Relaxed structures: Sr2CuTeO6

In Sr2CuTeO6, every Te atom was replaced by S, Se or W. Each began in the structure of Sr2CuTeO6, and the atoms and the lattice relaxed within its symmetry.

Sr2CuSO6 (I4/m), spin-polarized, relaxed in r2SCAN (VASP):
{"group": "I4/m", "cell": {"a": 5.19, "c": 8.163}, "sites": [["Cu", "2a", 0, 0, 0], ["O", "4e", 0, 0, 0.2968], ["O", "8h", 0.1928, 0.7309, 0.5], ["S", "2b", 0, 0, 0.5], ["Sr", "4d", 0, 0.5, 0.25]]}

Sr2CuSO6 (I4/m), spin-polarized, relaxed in PBEsol (GPAW):
{"group": "I4/m", "cell": {"a": 5.163, "c": 8.234}, "sites": [["Cu", "2a", 0, 0, 0], ["O", "4e", 0, 0, 0.2973], ["O", "8h", 0.185, 0.7235, 0.5], ["S", "2b", 0, 0, 0.5], ["Sr", "4d", 0, 0.5, 0.25]]}

Sr2CuSeO6 (I4/m), spin-polarized, relaxed in r2SCAN (VASP):
{"group": "I4/m", "cell": {"a": 5.313, "c": 8.304}, "sites": [["Cu", "2a", 0, 0, 0], ["O", "4e", 0, 0, 0.2833], ["O", "8h", 0.1964, 0.7156, 0.5], ["Se", "2b", 0, 0, 0.5], ["Sr", "4d", 0, 0.5, 0.25]]}

Sr2CuSeO6 (I4/m), spin-polarized, relaxed in PBEsol (GPAW):
{"group": "I4/m", "cell": {"a": 5.296, "c": 8.337}, "sites": [["Cu", "2a", 0, 0, 0], ["O", "4e", 0, 0, 0.2823], ["O", "8h", 0.191, 0.7078, 0.5], ["Se", "2b", 0, 0, 0.5], ["Sr", "4d", 0, 0.5, 0.25]]}

Sr2CuWO6 (I4/m), relaxed in r2SCAN (VASP):
{"group": "I4/m", "cell": {"a": 5.388, "c": 8.604}, "sites": [["Cu", "2a", 0, 0, 0], ["O", "4e", 0, 0, 0.276], ["O", "8h", 0.1981, 0.7029, 0.5], ["Sr", "4d", 0, 0.5, 0.25], ["W", "2b", 0, 0, 0.5]]}

Sr2CuWO6 (I4/m), relaxed in PBEsol (GPAW):
{"group": "I4/m", "cell": {"a": 5.361, "c": 8.565}, "sites": [["Cu", "2a", 0, 0, 0], ["O", "4e", 0, 0, 0.2754], ["O", "8h", 0.1939, 0.6994, 0.5], ["Sr", "4d", 0, 0.5, 0.25], ["W", "2b", 0, 0, 0.5]]}

Sr2CuSeO6 (I4/m), held on the lattice of Sr2CuTeO6, spin-polarized, relaxed in r2SCAN (VASP):
{"group": "I4/m", "cell": {"a": 5.423, "c": 8.548}, "sites": [["Cu", "2a", 0, 0, 0], ["O", "4e", 0, 0, 0.2886], ["O", "8h", 0.1939, 0.715, 0.5], ["Se", "2b", 0, 0, 0.5], ["Sr", "4d", 0, 0.5, 0.25]]}

Sr2CuSeO6 (I4/m), held on the lattice of Sr2CuTeO6, spin-polarized, relaxed in PBEsol (GPAW):
{"group": "I4/m", "cell": {"a": 5.407, "c": 8.534}, "sites": [["Cu", "2a", 0, 0, 0], ["O", "4e", 0, 0, 0.2868], ["O", "8h", 0.1897, 0.7082, 0.5], ["Se", "2b", 0, 0, 0.5], ["Sr", "4d", 0, 0.5, 0.25]]}
